Relaxed structures: Ir2Pd2GeSi

Biaxial strain was applied to Ir2Pd2GeSi in the (10-10) plane. Positive strain is tensile. Indices refer to the conventional cell of the ordered crystal (P3m1). The atoms and the rest of the lattice relaxed, so that the only stress is the imposed one.

Ir2Pd2GeSi (P3m1), +0.5% biaxial strain in the (10-10) plane, relaxed in PBE (VASP):
{"group": "Cm", "cell": {"a": 7.093, "b": 4.14, "c": 6.232, "beta": 90.13}, "sites": [["Ge", "2a", 0.1648, 0.5, 0.8181], ["Ir", "2a", 0.1681, 0.5, 0.2196], ["Ir", "2a", 0.3345, 0, 0.4601], ["Pd", "2a", 0.3319, 0, 0.9718], ["Pd", "2a", 0.4988, 0.5, 0.7118], ["Si", "2a", 0.0019, 0, 0.3186]]}

Ir2Pd2GeSi (P3m1), +1% biaxial strain in the (10-10) plane, relaxed in PBE (VASP):
{"group": "Cm", "cell": {"a": 7.052, "b": 4.161, "c": 6.263, "beta": 90.26}, "sites": [["Ge", "2a", 0.3369, 0, 0.1808], ["Ir", "2a", 0.1643, 0.5, 0.5405], ["Ir", "2a", 0.3306, 0, 0.7808], ["Pd", "2a", 0.0023, 0, 0.289], ["Pd", "2a", 0.1696, 0.5, 0.0282], ["Si", "2a", 0.4962, 0.5, 0.6808]]}

Ir2Pd2GeSi (P3m1), +1.5% biaxial strain in the (10-10) plane, relaxed in PBE (VASP):
{"group": "Cm", "cell": {"a": 7.013, "b": 4.182, "c": 6.294, "beta": 90.39}, "sites": [["Ge", "2a", 0.3386, 0, 0.1798], ["Ir", "2a", 0.1631, 0.5, 0.541], ["Ir", "2a", 0.3294, 0, 0.7811], ["Pd", "2a", 0.0033, 0, 0.2898], ["Pd", "2a", 0.1711, 0.5, 0.0281], ["Si", "2a", 0.4945, 0.5, 0.6803]]}

Ir2Pd2GeSi (P3m1), +1.5% biaxial strain in the (10-10) plane, other dimensions held, relaxed in PBE (VASP):
{"group": "Cm", "cell": {"a": 7.136, "b": 4.182, "c": 6.294, "beta": 90.0}, "sites": [["Ge", "2a", 0.3356, 0, 0.822], ["Ir", "2a", 0.1655, 0.5, 0.4566], ["Ir", "2a", 0.3313, 0, 0.22], ["Pd", "2a", 0.0015, 0, 0.7101], ["Pd", "2a", 0.1686, 0.5, 0.9713], ["Si", "2a", 0.4975, 0.5, 0.32]]}
